Relaxed structures: Ni2Ga2Al

Superlattices of Ni2Ga2Al and Ni2Sn2Al were built with (11-20) interfaces. Each has n planes of Ga and then n of Sn, and n was varied. Indices refer to the conventional cell of the ordered crystal (P-3m1). Each stands free: its atoms and lattice relaxed, so the two kinds of layer share one in-plane lattice. The two pure crystals are given unstrained, in the same structure.

Ni2Ga2Al (P-3m1), relaxed in r2SCAN:
{"group": "P-3m1", "cell": {"a": 4.015, "c": 4.836}, "sites": [["Al", "1a", 0, 0, 0], ["Ga", "2d", "1/3", "2/3", 0.6431], ["Ni", "2d", "1/3", "2/3", 0.142]]}

Ni2Ga2Al (P-3m1), relaxed in PBEsol:
{"group": "P-3m1", "cell": {"a": 4.009, "c": 4.828}, "sites": [["Al", "1a", 0, 0, 0], ["Ga", "2d", "1/3", "2/3", 0.6425], ["Ni", "2d", "1/3", "2/3", 0.1416]]}

Ni2Ga2Al (P-3m1), relaxed in r2SCAN+rVV10:
{"group": "P-3m1", "cell": {"a": 4.002, "c": 4.824}, "sites": [["Al", "1a", 0, 0, 0], ["Ga", "2d", "1/3", "2/3", 0.643], ["Ni", "2d", "1/3", "2/3", 0.1421]]}

Ni2Ga2Al (P-3m1), relaxed in HSE06:
{"group": "P-3m1", "cell": {"a": 4.014, "c": 4.857}, "sites": [["Al", "1a", 0, 0, 0], ["Ga", "2d", "1/3", "2/3", 0.6434], ["Ni", "2d", "1/3", "2/3", 0.1412]]}

Ni2Ga2Al (P-3m1), relaxed in HSE12s:
{"group": "P-3m1", "cell": {"a": 3.999, "c": 4.856}, "sites": [["Al", "1a", 0, 0, 0], ["Ga", "2d", "1/3", "2/3", 0.6442], ["Ni", "2d", "1/3", "2/3", 0.1422]]}

Ni2GaSnAl (P2/m), 1 + 1 superlattice, relaxed in PBEsol:
{"group": "P2/m", "cell": {"a": 4.994, "b": 4.141, "c": 7.167, "beta": 90.43}, "sites": [["Al", "1a", 0, 0, 0], ["Al", "1f", 0, 0.5, 0.5], ["Ga", "2n", 0.3405, 0.5, 0.1544], ["Ni", "2m", 0.1395, 0, 0.3332], ["Ni", "2n", 0.1414, 0.5, 0.8371], ["Sn", "2m", 0.3605, 0, 0.68]]}

Ni2GaSnAl (P2/m), 1 + 1 superlattice, relaxed in r2SCAN+rVV10:
{"group": "P2/m", "cell": {"a": 4.995, "b": 4.131, "c": 7.158, "beta": 90.42}, "sites": [["Al", "1a", 0, 0, 0], ["Al", "1f", 0, 0.5, 0.5], ["Ga", "2n", 0.34, 0.5, 0.1545], ["Ni", "2m", 0.1412, 0, 0.3329], ["Ni", "2n", 0.1422, 0.5, 0.8371], ["Sn", "2m", 0.3592, 0, 0.6795]]}

Ni2GaSnAl (P2/m), 1 + 1 superlattice, relaxed in HSE06:
{"group": "P2/m", "cell": {"a": 4.997, "b": 4.148, "c": 7.184, "beta": 90.4}, "sites": [["Al", "1a", 0, 0, 0], ["Al", "1f", 0, 0.5, 0.5], ["Ga", "2n", 0.3407, 0.5, 0.1545], ["Ni", "2m", 0.1404, 0, 0.3333], ["Ni", "2n", 0.1414, 0.5, 0.8367], ["Sn", "2m", 0.359, 0, 0.6794]]}

Ni2GaSnAl (P2/m), 1 + 1 superlattice, relaxed in HSE12s:
{"group": "P2/m", "cell": {"a": 4.983, "b": 4.141, "c": 7.164, "beta": 90.44}, "sites": [["Al", "1a", 0, 0, 0], ["Al", "1f", 0, 0.5, 0.5], ["Ga", "2n", 0.3402, 0.5, 0.1549], ["Ni", "2m", 0.1415, 0, 0.3334], ["Ni", "2n", 0.1422, 0.5, 0.8368], ["Sn", "2m", 0.3581, 0, 0.6793]]}

Ni2GaSnAl (P2/c), 2 + 2 superlattice, relaxed in PBEsol:
{"group": "P2/c", "cell": {"a": 4.985, "b": 8.341, "c": 7.151, "beta": 90.67}, "sites": [["Al", "2e", 0, 0.1231, 0.75], ["Al", "2e", 0, 0.3678, 0.25], ["Ga", "4g", 0.3487, 0.1085, 0.4073], ["Ni", "4g", 0.1389, 0.1186, 0.0868], ["Ni", "4g", 0.1417, 0.3761, 0.5864], ["Sn", "4g", 0.3558, 0.3606, 0.9291]]}

Ni2GaSnAl (P2/c), 2 + 2 superlattice, relaxed in r2SCAN+rVV10:
{"group": "P2/c", "cell": {"a": 4.986, "b": 8.316, "c": 7.145, "beta": 90.59}, "sites": [["Al", "2e", 0, 0.1224, 0.75], ["Al", "2e", 0, 0.3679, 0.25], ["Ga", "4g", 0.3481, 0.1092, 0.4075], ["Ni", "4g", 0.14, 0.1189, 0.0866], ["Ni", "4g", 0.1437, 0.3753, 0.5856], ["Sn", "4g", 0.354, 0.3611, 0.9282]]}

Ni2GaSnAl (P2/c), 2 + 2 superlattice, relaxed in HSE06:
{"group": "P2/c", "cell": {"a": 4.991, "b": 8.347, "c": 7.17, "beta": 90.58}, "sites": [["Al", "2e", 0, 0.1214, 0.75], ["Al", "2e", 0, 0.3674, 0.25], ["Ga", "4g", 0.3484, 0.1097, 0.4079], ["Ni", "4g", 0.1391, 0.1197, 0.0861], ["Ni", "4g", 0.1431, 0.3755, 0.5855], ["Sn", "4g", 0.3539, 0.3616, 0.9276]]}

Ni2GaSnAl (P2/c), 2 + 2 superlattice, relaxed in HSE12s:
{"group": "P2/c", "cell": {"a": 4.977, "b": 8.328, "c": 7.153, "beta": 90.57}, "sites": [["Al", "2e", 0, 0.1208, 0.75], ["Al", "2e", 0, 0.3669, 0.25], ["Ga", "4g", 0.3478, 0.1102, 0.4083], ["Ni", "4g", 0.1401, 0.1198, 0.086], ["Ni", "4g", 0.1443, 0.3753, 0.5851], ["Sn", "4g", 0.3527, 0.362, 0.9272]]}

Ni2Sn2Al (P-3m1), relaxed in PBEsol:
{"group": "P-3m1", "cell": {"a": 4.218, "c": 5.353}, "sites": [["Al", "1a", 0, 0, 0], ["Ni", "2d", "1/3", "2/3", 0.1499], ["Sn", "2d", "1/3", "2/3", 0.666]]}

Ni2Sn2Al (P-3m1), relaxed in r2SCAN+rVV10:
{"group": "P-3m1", "cell": {"a": 4.228, "c": 5.289}, "sites": [["Al", "1a", 0, 0, 0], ["Ni", "2d", "1/3", "2/3", 0.1561], ["Sn", "2d", "1/3", "2/3", 0.6667]]}

Ni2Sn2Al (P-3m1), relaxed in HSE06:
{"group": "P-3m1", "cell": {"a": 4.25, "c": 5.242}, "sites": [["Al", "1a", 0, 0, 0], ["Ni", "2d", "1/3", "2/3", 0.16], ["Sn", "2d", "1/3", "2/3", 0.667]]}

Ni2Sn2Al (P-3m1), relaxed in HSE12s:
{"group": "P-3m1", "cell": {"a": 4.243, "c": 5.22}, "sites": [["Al", "1a", 0, 0, 0], ["Ni", "2d", "1/3", "2/3", 0.1614], ["Sn", "2d", "1/3", "2/3", 0.6676]]}
